Relaxed structures: VNbMo2O10

One point defect at a time was put into VNbMo2O10: O vacancy (next to 1 Mo and 1 Nb); O vacancy (next to 1 Nb). The perfect cell has 28 atoms. Its lattice was held, and the atoms relaxed.

A neutral O vacancy (next to 1 Mo and 1 Nb) in VNbMo2O10 (P4mm), 28-atom cell, spin-polarized, relaxed in r2SCAN:
27
Lattice="-6.8604 0 -4.0633 6.8604 0 -4.0633 0 -6.8604 -4.0633" pbc="T T T"
O -0.005 -6.322 -11.376
Mo -3.429 -6.85 -10.131
Mo -0.048 -3.43 -9.32
O -4.908 -6.77 -9.197
O 4.859 -6.828 -9.133
O -0.041 -5.177 -8.848
O -0.041 -1.683 -8.848
O 1.638 -3.43 -7.626
Nb 3.657 -3.43 -7.376
Nb -3.695 -3.43 -7.252
O -3.362 -5.394 -7.07
O 3.491 -5.42 -7.121
Mo 0.009 -3.43 -6.658
O -5.384 -3.43 -6.541
O 5.375 -3.43 -6.53
Mo 3.432 -0.011 -6.067
O -0.131 -4.966 -5.766
O -0.131 -1.895 -5.766
O -2.909 -3.43 -5.085
O 1.953 -0.09 -5.134
O -2.001 -0.032 -5.069
O 3.055 -3.43 -4.971
V -0.027 -6.664 -4.807
V -0.027 -0.196 -4.807
O -0.005 -0.538 -3.25
O -3.369 -1.441 -3.058
O 3.498 -1.466 -3.007

A neutral O vacancy (next to 1 Mo and 1 Nb) in VNbMo2O10 (P4mm), 28-atom cell, spin-polarized, relaxed in PBEsol (doubtful):
27
Lattice="-6.8399 0 -4.0345 6.8399 0 -4.0345 0 -6.8399 -4.0345" pbc="T T T"
O -0.009 -6.328 -11.297
Mo -3.429 -6.832 -10.052
Mo -0.042 -3.42 -9.307
O -4.935 -6.767 -9.138
O 4.873 -6.776 -9.076
O -0.058 -5.178 -8.749
O -0.058 -1.662 -8.749
O 1.622 -3.42 -7.537
Nb 3.624 -3.42 -7.322
Nb -3.653 -3.42 -7.204
O 3.508 -5.394 -7.06
O -3.39 -5.386 -7.045
Mo -0.014 -3.42 -6.604
O -5.361 -3.42 -6.462
O 5.392 -3.42 -6.496
Mo 3.411 -0.008 -6.018
O -0.085 -4.962 -5.696
O -0.085 -1.878 -5.696
O -2.923 -3.42 -5.08
O 1.905 -0.073 -5.103
O 3.097 -3.42 -4.964
O -1.967 -0.064 -5.041
V -0.041 -6.685 -4.789
V -0.041 -0.155 -4.789
O -0.009 -0.512 -3.228
O 3.45 -1.454 -3.011
O -3.332 -1.446 -3.025

A neutral O vacancy (next to 1 Nb) in VNbMo2O10 (P4mm), 28-atom cell, spin-polarized, relaxed in r2SCAN:
{"group": "I4mm", "cell": {"a": 9.702, "c": 8.127}, "sites": [["Mo", "8c", 0.2488, 0.2488, 0.2445], ["Nb", "2a", 0, 0, 0.3845], ["Nb", "2a", 0, 0, 0.9183], ["O", "2a", 0, 0, 0.1424], ["O", "4b", 0, 0.5, 0.3878], ["O", "8c", 0.138, 0.138, 0.8607], ["O", "8c", 0.144, 0.144, 0.381], ["O", "16e", 0.1387, 0.3569, 0.1285], ["V", "4b", 0, 0.5, 0.0869]]}

A neutral O vacancy (next to 1 Nb) in VNbMo2O10 (P4mm), 28-atom cell, spin-polarized, relaxed in PBEsol (doubtful):
{"group": "I4mm", "cell": {"a": 9.673, "c": 8.069}, "sites": [["Mo", "8c", 0.2495, 0.2495, 0.2434], ["Nb", "2a", 0, 0, 0.3769], ["Nb", "2a", 0, 0, 0.9161], ["O", "2a", 0, 0, 0.1452], ["O", "4b", 0, 0.5, 0.3869], ["O", "8c", 0.139, 0.139, 0.8645], ["O", "8c", 0.1442, 0.1442, 0.3809], ["O", "16e", 0.1382, 0.3592, 0.1283], ["V", "4b", 0, 0.5, 0.0875]]}
